Relaxed structures: CaAl2

In CaAl2, one Al atom in 16 was replaced by Ga or Ge. All runs used one cell of 24 atoms, in which the atoms and the lattice relaxed.

CaAl2 (Fd-3m), relaxed in RPBE+D3 (VASP):
{"group": "Fd-3m", "origin": 2, "cell": {"a": 8.025}, "sites": [["Al", "16c", 0, 0, 0], ["Ca", "8b", 0.125, 0.125, 0.625]]}

Ga substituting for Al in CaAl2 (Fd-3m), 1 in 16, relaxed in r2SCAN (VASP):
{"group": "R-3m", "cell": {"a": 11.271, "c": 13.842}, "sites": [["Al", "9e", 0, 0.5, 0], ["Al", "18g", 0, 0.2505, 0.5], ["Al", "18h", 0.0831, 0.1663, 0.1677], ["Ca", "6c", 0, 0, 0.3754], ["Ca", "18h", 0.001, 0.5005, 0.6251], ["Ga", "3a", 0, 0, 0]]}

Ga substituting for Al in CaAl2 (Fd-3m), 1 in 16, relaxed in PBEsol (GPAW):
{"group": "R-3m", "cell": {"a": 11.232, "c": 13.788}, "sites": [["Al", "9e", 0, 0.5, 0], ["Al", "18g", 0, 0.2504, 0.5], ["Al", "18h", 0.0832, 0.1664, 0.1677], ["Ca", "6c", 0, 0, 0.3753], ["Ca", "18h", 0.001, 0.5005, 0.6251], ["Ga", "3a", 0, 0, 0]]}

Ga substituting for Al in CaAl2 (Fd-3m), 1 in 16, relaxed in RPBE+D3 (VASP):
{"group": "R-3m", "cell": {"a": 11.333, "c": 13.91}, "sites": [["Al", "9e", 0, 0.5, 0], ["Al", "18g", 0, 0.2505, 0.5], ["Al", "18h", 0.0832, 0.1665, 0.1679], ["Ca", "6c", 0, 0, 0.3755], ["Ca", "18h", 0.0006, 0.5003, 0.625], ["Ga", "3a", 0, 0, 0]]}

Ga substituting for Al in CaAl2 (Fd-3m), 1 in 16, relaxed in PBE (CP2K):
{"group": "R-3m", "cell": {"a": 11.326, "c": 13.904}, "sites": [["Al", "9e", 0, 0.5, 0], ["Al", "18g", 0, 0.2505, 0.5], ["Al", "18h", 0.0832, 0.1665, 0.1678], ["Ca", "6c", 0, 0, 0.3754], ["Ca", "18h", 0.0006, 0.5003, 0.625], ["Ga", "3a", 0, 0, 0]]}

Ge substituting for Al in CaAl2 (Fd-3m), 1 in 16, relaxed in r2SCAN (VASP):
{"group": "R-3m", "cell": {"a": 11.246, "c": 13.873}, "sites": [["Al", "9e", 0, 0.5, 0], ["Al", "18g", 0, 0.2512, 0.5], ["Al", "18h", 0.0831, 0.1662, 0.1697], ["Ca", "6c", 0, 0, 0.376], ["Ca", "18h", 0.003, 0.5015, 0.6251], ["Ge", "3a", 0, 0, 0]]}

Ge substituting for Al in CaAl2 (Fd-3m), 1 in 16, relaxed in PBEsol (GPAW):
{"group": "R-3m", "cell": {"a": 11.206, "c": 13.815}, "sites": [["Al", "9e", 0, 0.5, 0], ["Al", "18g", 0, 0.2511, 0.5], ["Al", "18h", 0.0831, 0.1661, 0.1692], ["Ca", "6c", 0, 0, 0.3757], ["Ca", "18h", 0.0029, 0.5014, 0.6251], ["Ge", "3a", 0, 0, 0]]}

Ge substituting for Al in CaAl2 (Fd-3m), 1 in 16, relaxed in RPBE+D3 (VASP):
{"group": "R-3m", "cell": {"a": 11.295, "c": 13.958}, "sites": [["Al", "9e", 0, 0.5, 0], ["Al", "18g", 0, 0.2512, 0.5], ["Al", "18h", 0.0831, 0.1663, 0.1701], ["Ca", "6c", 0, 0, 0.3761], ["Ca", "18h", 0.0033, 0.5016, 0.6251], ["Ge", "3a", 0, 0, 0]]}

Ge substituting for Al in CaAl2 (Fd-3m), 1 in 16, relaxed in PBE (CP2K):
{"group": "R-3m", "cell": {"a": 11.298, "c": 13.943}, "sites": [["Al", "9e", 0, 0.5, 0], ["Al", "18g", 0, 0.2511, 0.5], ["Al", "18h", 0.0832, 0.1663, 0.1697], ["Ca", "6c", 0, 0, 0.376], ["Ca", "18h", 0.0025, 0.5012, 0.625], ["Ge", "3a", 0, 0, 0]]}
